Relaxed structures: CdSnS2

One point defect at a time was put into CdSnS2: S-on-Sn antisite; Cd interstitial. The perfect cell has 32 atoms. Its lattice was held, and the atoms relaxed.

CdSnS2 (P4/mmm), relaxed in r2SCAN+rVV10:
{"group": "P4/mmm", "cell": {"a": 3.963, "c": 5.582}, "sites": [["Cd", "1a", 0, 0, 0], ["S", "1b", 0, 0, 0.5], ["S", "1c", 0.5, 0.5, 0], ["Sn", "1d", 0.5, 0.5, 0.5]]}

A neutral S-on-Sn antisite in CdSnS2 (P4/mmm), 32-atom cell, relaxed in r2SCAN+rVV10:
{"group": "I4/mmm", "cell": {"a": 11.209, "c": 11.164}, "sites": [["Cd", "16n", 0, 0.2472, 0.2528], ["S", "2b", 0, 0, 0.5], ["S", "4d", 0, 0.5, 0.25], ["S", "4e", 0, 0, 0.2438], ["S", "8f", 0.25, 0.25, 0.25], ["S", "8i", 0, 0.249, 0], ["S", "8j", 0, 0.2612, 0.5], ["Sn", "2a", 0, 0, 0], ["Sn", "4c", 0, 0.5, 0], ["Sn", "8h", 0.2477, 0.2477, 0.5]]}

A neutral S-on-Sn antisite in CdSnS2 (P4/mmm), 32-atom cell, relaxed in rVV10:
{"group": "I4/mmm", "cell": {"a": 11.423, "c": 11.389}, "sites": [["Cd", "16n", 0, 0.2479, 0.2521], ["S", "2b", 0, 0, 0.5], ["S", "4d", 0, 0.5, 0.25], ["S", "4e", 0, 0, 0.2471], ["S", "8f", 0.25, 0.25, 0.25], ["S", "8i", 0, 0.2494, 0], ["S", "8j", 0, 0.2582, 0.5], ["Sn", "2a", 0, 0, 0], ["Sn", "4c", 0, 0.5, 0], ["Sn", "8h", 0.2481, 0.2481, 0.5]]}

A neutral Cd interstitial in CdSnS2 (P4/mmm), 32-atom cell, relaxed in r2SCAN+rVV10:
{"group": "Fmm2", "cell": {"a": 15.851, "b": 15.851, "c": 11.164}, "sites": [["Cd", "4a", 0, 0, 0.6873], ["Cd", "8d", 0.12, 0, 0.2408], ["Cd", "8d", 0.1625, 0, 0.7584], ["Cd", "16e", 0.1261, 0.2495, 0.2467], ["S", "8c", 0, 0.122, 0.2627], ["S", "8c", 0, 0.1508, 0.7754], ["S", "8d", 0.1182, 0, 0.0028], ["S", "8d", 0.1501, 0, 0.472], ["S", "16e", 0.119, 0.2358, 0.5016], ["S", "16e", 0.2452, 0.1341, 0.2386], ["Sn", "8c", 0, 0.1217, 0.4922], ["Sn", "8c", 0, 0.1298, 0.0041], ["Sn", "16e", 0.2468, 0.1276, 0.9933]]}

A neutral Cd interstitial in CdSnS2 (P4/mmm), 32-atom cell, relaxed in rVV10:
{"group": "Fmm2", "cell": {"a": 16.155, "b": 16.155, "c": 11.389}, "sites": [["Cd", "4a", 0, 0, 0.6801], ["Cd", "8d", 0.1176, 0, 0.2498], ["Cd", "8d", 0.1616, 0, 0.7702], ["Cd", "16e", 0.1278, 0.2491, 0.7434], ["S", "8c", 0, 0.1263, 0.2479], ["S", "8c", 0, 0.1482, 0.7556], ["S", "8d", 0.1242, 0, 0.4905], ["S", "8d", 0.1267, 0, 0.0056], ["S", "16e", 0.1259, 0.248, 0.9966], ["S", "16e", 0.2447, 0.132, 0.246], ["Sn", "8c", 0, 0.1243, 0.9971], ["Sn", "8c", 0, 0.1367, 0.482], ["Sn", "16e", 0.2468, 0.1258, 0.5009]]}
